Relaxed structures: In3Ga2AlP6

One point defect at a time was put into In3Ga2AlP6: P vacancy (site 2 of 6); P vacancy (site 5 of 6); P-on-In antisite (site 2 of 3). The perfect cell has 36 atoms. Its lattice was held, and the atoms relaxed.

In3Ga2AlP6 (P3m1), relaxed in r2SCAN (VASP):
{"group": "P3m1", "cell": {"a": 4.018, "c": 19.743}, "sites": [["Al", "1a", 0, 0, 0.9935], ["Ga", "1a", 0, 0, 0.503], ["Ga", "1c", "2/3", "1/3", 0.8364], ["In", "1b", "1/3", "2/3", 0.1594], ["In", "1b", "1/3", "2/3", 0.6695], ["In", "1c", "2/3", "1/3", 0.3361], ["P", "1a", 0, 0, 0.3838], ["P", "1a", 0, 0, 0.8737], ["P", "1b", "1/3", "2/3", 0.0297], ["P", "1b", "1/3", "2/3", 0.5401], ["P", "1c", "2/3", "1/3", 0.2075], ["P", "1c", "2/3", "1/3", 0.7172]]}

A neutral P vacancy (site 2 of 6) in In3Ga2AlP6 (P3m1), 36-atom cell, spin-polarized, relaxed in r2SCAN (VASP):
{"group": "P31m", "cell": {"a": 6.959, "c": 19.743}, "sites": [["Al", "3c", 0, 0.3323, 0.0086], ["Ga", "1a", 0, 0, 0.1582], ["Ga", "2b", "1/3", "2/3", 0.1706], ["Ga", "3c", 0, 0.3326, 0.494], ["In", "1a", 0, 0, 0.6618], ["In", "2b", "1/3", "2/3", 0.6629], ["In", "3c", 0, 0.6668, 0.8409], ["In", "3c", 0, 0.7184, 0.3249], ["P", "1a", 0, 0, 0.7922], ["P", "2b", "1/3", "2/3", 0.2884], ["P", "2b", "1/3", "2/3", 0.7928], ["P", "3c", 0, 0.3347, 0.6146], ["P", "3c", 0, 0.3348, 0.13], ["P", "3c", 0, 0.6661, 0.9721], ["P", "3c", 0, 0.6696, 0.4566]]}

A neutral P vacancy (site 2 of 6) in In3Ga2AlP6 (P3m1), 36-atom cell, spin-polarized, relaxed in PBEsol (VASP):
{"group": "P31m", "cell": {"a": 6.935, "c": 19.662}, "sites": [["Al", "3c", 0, 0.6685, 0.9909], ["Ga", "1a", 0, 0, 0.8379], ["Ga", "2b", "1/3", "2/3", 0.8297], ["Ga", "3c", 0, 0.6673, 0.5067], ["In", "1a", 0, 0, 0.3384], ["In", "2b", "1/3", "2/3", 0.3371], ["In", "3c", 0, 0.2808, 0.6758], ["In", "3c", 0, 0.3331, 0.1589], ["P", "1a", 0, 0, 0.208], ["P", "2b", "1/3", "2/3", 0.2074], ["P", "2b", "1/3", "2/3", 0.7114], ["P", "3c", 0, 0.3301, 0.5442], ["P", "3c", 0, 0.3344, 0.0278], ["P", "3c", 0, 0.6651, 0.3859], ["P", "3c", 0, 0.6656, 0.869]]}

A neutral P vacancy (site 5 of 6) in In3Ga2AlP6 (P3m1), 36-atom cell, spin-polarized, relaxed in r2SCAN (VASP):
{"group": "P31m", "cell": {"a": 6.959, "c": 19.743}, "sites": [["Al", "3c", 0, 0.333, 0.0045], ["Ga", "1a", 0, 0, 0.1624], ["Ga", "2b", "1/3", "2/3", 0.1631], ["Ga", "3c", 0, 0.3312, 0.4986], ["In", "1a", 0, 0, 0.6705], ["In", "2b", "1/3", "2/3", 0.6658], ["In", "3c", 0, 0.6668, 0.3309], ["In", "3c", 0, 0.7107, 0.8364], ["P", "1a", 0, 0, 0.2824], ["P", "2b", "1/3", "2/3", 0.2828], ["P", "2b", "1/3", "2/3", 0.7946], ["P", "3c", 0, 0.3313, 0.6186], ["P", "3c", 0, 0.3346, 0.1251], ["P", "3c", 0, 0.6662, 0.4611], ["P", "3c", 0, 0.6692, 0.968]]}

A neutral P vacancy (site 5 of 6) in In3Ga2AlP6 (P3m1), 36-atom cell, spin-polarized, relaxed in PBEsol (VASP):
{"group": "P31m", "cell": {"a": 6.935, "c": 19.662}, "sites": [["Al", "3c", 0, 0.6667, 0.9969], ["Ga", "1a", 0, 0, 0.8381], ["Ga", "2b", "1/3", "2/3", 0.8373], ["Ga", "3c", 0, 0.6699, 0.5004], ["In", "1a", 0, 0, 0.3247], ["In", "2b", "1/3", "2/3", 0.3336], ["In", "3c", 0, 0.2871, 0.1657], ["In", "3c", 0, 0.3333, 0.6685], ["P", "1a", 0, 0, 0.7174], ["P", "2b", "1/3", "2/3", 0.2052], ["P", "2b", "1/3", "2/3", 0.7171], ["P", "3c", 0, 0.3302, 0.0339], ["P", "3c", 0, 0.3345, 0.5381], ["P", "3c", 0, 0.6652, 0.8754], ["P", "3c", 0, 0.6713, 0.3799]]}

A neutral P-on-In antisite (site 2 of 3) in In3Ga2AlP6 (P3m1), 36-atom cell, relaxed in r2SCAN (VASP):
{"group": "P31m", "cell": {"a": 6.959, "c": 19.743}, "sites": [["Al", "3c", 0, 0.3321, 0.0079], ["Ga", "1a", 0, 0, 0.1641], ["Ga", "2b", "1/3", "2/3", 0.1633], ["Ga", "3c", 0, 0.3301, 0.4936], ["In", "2b", "1/3", "2/3", 0.6669], ["In", "3c", 0, 0.6661, 0.329], ["In", "3c", 0, 0.6732, 0.8434], ["P", "1a", 0, 0, 0.2832], ["P", "1a", 0, 0, 0.6531], ["P", "1a", 0, 0, 0.7959], ["P", "2b", "1/3", "2/3", 0.2824], ["P", "2b", "1/3", "2/3", 0.7949], ["P", "3c", 0, 0.3057, 0.6132], ["P", "3c", 0, 0.3326, 0.1276], ["P", "3c", 0, 0.6639, 0.9731], ["P", "3c", 0, 0.6653, 0.4585]]}

A neutral P-on-In antisite (site 2 of 3) in In3Ga2AlP6 (P3m1), 36-atom cell, relaxed in PBEsol (VASP):
{"group": "P31m", "cell": {"a": 6.935, "c": 19.662}, "sites": [["Al", "3c", 0, 0.6677, 0.9927], ["Ga", "1a", 0, 0, 0.8359], ["Ga", "2b", "1/3", "2/3", 0.8366], ["Ga", "3c", 0, 0.6701, 0.5058], ["In", "2b", "1/3", "2/3", 0.3335], ["In", "3c", 0, 0.3263, 0.1576], ["In", "3c", 0, 0.3339, 0.6702], ["P", "1a", 0, 0, 0.2081], ["P", "1a", 0, 0, 0.345], ["P", "1a", 0, 0, 0.7166], ["P", "2b", "1/3", "2/3", 0.2053], ["P", "2b", "1/3", "2/3", 0.7172], ["P", "3c", 0, 0.3349, 0.5406], ["P", "3c", 0, 0.3352, 0.028], ["P", "3c", 0, 0.6672, 0.8724], ["P", "3c", 0, 0.6933, 0.3857]]}
